Relaxed structures: TiCl4

In TiCl4, every Ti atom was replaced by Zr, Sn or Hf. Each began in the structure of TiCl4, and the atoms and the lattice relaxed within its symmetry.

TiCl4 (C2/c), relaxed in PBE+D3(BJ) (doubtful):
{"group": "C2/c", "cell": {"a": 11.68, "b": 7.197, "c": 5.94, "beta": 90.43}, "sites": [["Cl", "8f", 0.113, 0.3922, 0.9293], ["Cl", "8f", 0.1226, 0.1414, 0.3976], ["Ti", "4e", 0, 0.337, 0.25]]}

ZrCl4 (C2/c), relaxed in PBE+D3(BJ) (doubtful):
{"group": "C2/c", "cell": {"a": 12.038, "b": 7.333, "c": 6.253, "beta": 90.27}, "sites": [["Cl", "8f", 0.1141, 0.3901, 0.9232], ["Cl", "8f", 0.128, 0.1305, 0.3969], ["Zr", "4e", 0, 0.3333, 0.25]]}

SnCl4 (C2/c), relaxed in PBE+D3(BJ) (doubtful):
{"group": "C2/c", "cell": {"a": 12.211, "b": 7.218, "c": 6.243, "beta": 90.11}, "sites": [["Cl", "8f", 0.1128, 0.3883, 0.0844], ["Cl", "8f", 0.1281, 0.1323, 0.6034], ["Sn", "4e", 0, 0.3371, 0.75]]}

HfCl4 (C2/c), relaxed in PBE+D3(BJ) (doubtful):
{"group": "C2/c", "cell": {"a": 12.036, "b": 7.33, "c": 6.229, "beta": 90.24}, "sites": [["Cl", "8f", 0.1133, 0.3904, 0.9234], ["Cl", "8f", 0.127, 0.133, 0.3955], ["Hf", "4e", 0, 0.336, 0.25]]}

ZrCl4 (C2/c), held on the lattice of TiCl4, relaxed in PBE+D3(BJ) (doubtful):
{"group": "C2/c", "cell": {"a": 11.68, "b": 7.197, "c": 5.94, "beta": 90.43}, "sites": [["Cl", "8f", 0.1198, 0.3888, 0.9163], ["Cl", "8f", 0.1301, 0.1225, 0.4141], ["Zr", "4e", 0, 0.3263, 0.25]]}
